Relaxed structures: ScPd7Ge2

Films of ScPd7Ge2 with (100) faces were cut to different thicknesses. Each has the bulk's composition, and bare surfaces. Indices refer to the conventional cell of the ordered crystal (I4/mmm). The in-plane lattice was held at the bulk's, and all atoms relaxed.

ScPd7Ge2 (I4/mmm), relaxed in PBEsol:
{"group": "I4/mmm", "cell": {"a": 3.989, "c": 19.821}, "sites": [["Ge", "4e", 0, 0, 0.3271], ["Pd", "2b", 0, 0, 0.5], ["Pd", "4d", 0, 0.5, 0.25], ["Pd", "8g", 0, 0.5, 0.0998], ["Sc", "2a", 0, 0, 0]]}

The (100) surface of ScPd7Ge2 (I4/mmm), 4.0 Å film, relaxed in r2SCAN:
20
Lattice="19.9926 0 0 0 4.0129 0 0 0 14.9946" pbc="T T F"
Ge 3.517 2.006 6.404
Ge 16.475 2.006 6.404
Pd 4.963 0 6.55
Pd 7.952 0 6.538
Pd 12.04 0 6.538
Pd 15.03 0 6.55
Pd 2.099 0 6.573
Pd 17.893 0 6.573
Pd 0 2.006 6.603
Sc 9.996 2.006 6.745
Sc 0 0 8.25
Pd 9.996 0 8.392
Pd 5.033 2.006 8.445
Pd 7.897 2.006 8.422
Pd 12.096 2.006 8.422
Pd 14.959 2.006 8.445
Pd 2.044 2.006 8.457
Pd 17.949 2.006 8.457
Ge 6.479 0 8.591
Ge 13.514 0 8.591

The (100) surface of ScPd7Ge2 (I4/mmm), 4.0 Å film, relaxed in PBEsol:
20
Lattice="19.8204 0 0 0 3.9893 0 0 0 14.9946" pbc="T T F"
Ge 3.482 1.995 6.39
Ge 16.338 1.995 6.39
Pd 2.066 0 6.577
Pd 4.921 0 6.557
Pd 7.87 0 6.553
Pd 11.95 0 6.553
Pd 14.9 0 6.557
Pd 17.754 0 6.577
Pd 0 1.995 6.626
Sc 9.91 1.995 6.717
Sc 0 0 8.277
Pd 9.91 0 8.368
Pd 2.04 1.995 8.442
Pd 4.989 1.995 8.437
Pd 7.844 1.995 8.417
Pd 11.976 1.995 8.417
Pd 14.831 1.995 8.437
Pd 17.78 1.995 8.442
Ge 6.428 0 8.604
Ge 13.392 0 8.604

The (100) surface of ScPd7Ge2 (I4/mmm), 6.0 Å film, relaxed in r2SCAN:
30
Lattice="19.9926 0 0 0 4.0129 0 0 0 16.9892" pbc="T T F"
Ge 3.416 2.006 6.4
Ge 16.577 2.006 6.4
Pd 2.014 0 6.515
Pd 8.05 0 6.549
Pd 11.943 0 6.549
Pd 17.978 0 6.515
Pd 4.86 0 6.578
Pd 15.132 0 6.578
Pd 0 2.006 6.57
Sc 9.996 2.006 6.663
Sc 0 0 8.495
Ge 6.438 0 8.495
Pd 9.996 0 8.495
Ge 13.555 0 8.495
Pd 2.03 2.006 8.495
Pd 4.978 2.006 8.495
Pd 7.954 2.006 8.495
Pd 12.038 2.006 8.495
Pd 15.014 2.006 8.495
Pd 17.963 2.006 8.495
Sc 9.996 2.006 10.327
Pd 4.86 0 10.411
Pd 8.05 0 10.44
Pd 11.943 0 10.44
Pd 15.132 0 10.411
Pd 0 2.006 10.42
Pd 2.014 0 10.474
Pd 17.978 0 10.474
Ge 3.416 2.006 10.589
Ge 16.577 2.006 10.589

The (100) surface of ScPd7Ge2 (I4/mmm), 6.0 Å film, relaxed in PBEsol:
30
Lattice="19.8204 0 0 0 3.9893 0 0 0 16.9892" pbc="T T F"
Ge 3.386 1.995 6.4
Ge 16.434 1.995 6.4
Pd 1.989 0 6.533
Pd 17.831 0 6.533
Pd 4.825 0 6.583
Pd 7.967 0 6.567
Pd 11.854 0 6.567
Pd 14.996 0 6.583
Pd 0 1.995 6.59
Sc 9.91 1.995 6.665
Sc 0 0 8.495
Ge 6.383 0 8.495
Pd 9.91 0 8.495
Ge 13.438 0 8.495
Pd 2.016 1.995 8.495
Pd 4.927 1.995 8.495
Pd 7.894 1.995 8.495
Pd 11.926 1.995 8.495
Pd 14.893 1.995 8.495
Pd 17.805 1.995 8.495
Sc 9.91 1.995 10.325
Pd 4.825 0 10.406
Pd 7.967 0 10.422
Pd 11.854 0 10.422
Pd 14.996 0 10.406
Pd 0 1.995 10.399
Pd 1.989 0 10.456
Pd 17.831 0 10.456
Ge 3.386 1.995 10.589
Ge 16.434 1.995 10.589

The (100) surface of ScPd7Ge2 (I4/mmm), 8.0 Å film, relaxed in r2SCAN:
40
Lattice="19.9926 0 0 0 4.0129 0 0 0 18.9839" pbc="T T F"
Ge 3.424 2.006 6.375
Ge 16.569 2.006 6.375
Pd 8.086 0 6.501
Pd 11.906 0 6.501
Pd 2.035 0 6.551
Pd 4.871 0 6.582
Pd 15.122 0 6.582
Pd 17.958 0 6.551
Pd 0 2.006 6.636
Sc 9.996 2.006 6.659
Ge 6.501 0 8.433
Ge 13.492 0 8.433
Sc 0 0 8.476
Pd 9.996 0 8.495
Pd 2.046 2.006 8.517
Pd 5.002 2.006 8.501
Pd 7.976 2.006 8.47
Pd 12.017 2.006 8.47
Pd 14.991 2.006 8.501
Pd 17.946 2.006 8.517
Pd 2.021 0 10.513
Pd 4.994 0 10.483
Pd 7.95 0 10.467
Pd 12.043 0 10.467
Pd 14.998 0 10.483
Pd 17.972 0 10.513
Pd 0 2.006 10.489
Sc 9.996 2.006 10.508
Ge 3.496 2.006 10.551
Ge 16.497 2.006 10.551
Sc 0 0 12.325
Pd 9.996 0 12.347
Pd 5.125 2.006 12.402
Pd 7.961 2.006 12.432
Pd 12.031 2.006 12.432
Pd 14.867 2.006 12.402
Pd 1.91 2.006 12.483
Pd 18.082 2.006 12.483
Ge 6.573 0 12.609
Ge 13.42 0 12.609

The (100) surface of ScPd7Ge2 (I4/mmm), 8.0 Å film, relaxed in PBEsol:
40
Lattice="19.8204 0 0 0 3.9893 0 0 0 18.9839" pbc="T T F"
Ge 3.393 1.995 6.379
Ge 16.427 1.995 6.379
Pd 7.998 0 6.525
Pd 11.822 0 6.525
Pd 2.01 0 6.58
Pd 4.835 0 6.591
Pd 14.986 0 6.591
Pd 17.811 0 6.58
Pd 0 1.995 6.657
Sc 9.91 1.995 6.659
Ge 6.442 0 8.446
Ge 13.378 0 8.446
Sc 0 0 8.495
Pd 9.91 0 8.489
Pd 2.023 1.995 8.523
Pd 4.951 1.995 8.502
Pd 7.914 1.995 8.475
Pd 11.907 1.995 8.475
Pd 14.87 1.995 8.502
Pd 17.798 1.995 8.523
Pd 1.997 0 10.509
Pd 4.96 0 10.482
Pd 7.887 0 10.461
Pd 11.933 0 10.461
Pd 14.861 0 10.482
Pd 17.824 0 10.509
Pd 0 1.995 10.495
Ge 3.468 1.995 10.538
Sc 9.91 1.995 10.489
Ge 16.352 1.995 10.538
Sc 0 0 12.325
Pd 9.91 0 12.326
Pd 5.075 1.995 12.393
Pd 7.9 1.995 12.404
Pd 11.92 1.995 12.404
Pd 14.745 1.995 12.393
Pd 1.912 1.995 12.459
Pd 17.909 1.995 12.459
Ge 6.517 0 12.605
Ge 13.304 0 12.605
